Trigonal CaRu2O6 from first principles

The starting structure is a calculated one from the Alexandria database (agm005709628).

r2SCAN: meta-GGA DFT (our DFT code), gave the structure
PBEsol: plane-wave DFT (our DFT code), relaxed for itself
MACE-MPA-0: machine-learned potential, relaxed for itself

Computing times, on virtual CPUs of a shared AMD EPYC server
Method | k-points | One run
r2SCAN (our DFT code) | 6×6×6 | 25 s on 1 CPU
r2SCAN (VASP) | 6×6×6 | not given
PBEsol (our DFT code) | 6×6×6 | 14 s on 1 CPU
SCAN+rVV10 (VASP) | 6×6×6 | not given
r2SCAN+D3(BJ) (our DFT code) | 6×6×6 | 12 s on 1 CPU
HSE06 (our DFT code) | 3×3×3 | 31 s on 1 CPU
MACE-MPA-0 | n/a | under 1 s on 1 CPU
PBEsol+DMFT (w2dynamics) | 8×8×8 | not given
One run is the wall time to compute the 9-atom cell from scratch, at fixed geometry with those k-points, plus any analysis of its bands, orbitals and charges, which differs between methods. Semilocal runs correct the energies, forces and stresses of HSE06 (our DFT code) for a coarse k-mesh, and a single run's time leaves them out. DMFT's k-points and times are for primitive cells, which can have fewer atoms, and one run covers its bands and all the iterations of its loop.

Property | Method and value
Formation energy (eV/atom) | r2SCAN gives −1.563, PBEsol gives −1.501, MACE-MPA-0 gives −1.567
Volume per atom (Å³) | r2SCAN gives 12.50, PBEsol gives 12.38, MACE-MPA-0 gives 13.27
Bulk modulus (GPa) | PBEsol gives 104, MACE-MPA-0 gives 68
Shear modulus (GPa) | PBEsol gives 43, MACE-MPA-0 gives 30
Debye temperature from elasticity (K) | PBEsol gives 422, MACE-MPA-0 gives 354
Highest TO phonon at Γ (cm⁻¹) | PBEsol gives 633, MACE-MPA-0 gives 535

It has no band gap in r2SCAN. Dynamical mean-field theory (PBEsol+DMFT in w2dynamics; U = 4.8 eV and J = 0.62 eV on Ru d; a static U of 8 eV on O p) describes the paramagnet at 600 K. Such results depend on U and J, and some true Mott insulators stay metals. The paramagnet is a semimetal, or has a gap too narrow to survive at this temperature. It has unscreened d moments of up to 0.9 μB.

At 0 K, PBEsol finds no imaginary vibration at the zone centre.

{"space_group": "P-31m (No. 162)", "abc_angstrom": [5.211, 5.211, 4.785], "angles": [90, 90, 120], "sites": [["O", "6k", 0, 0.3766, 0.2869], ["Ca", "1a", 0, 0, 0], ["Ru", "2d", 0.3333, 0.6667, 0.5]]}

Ca has 6 O at 2.39 Å; Ru has 6 O at 1.93 Å.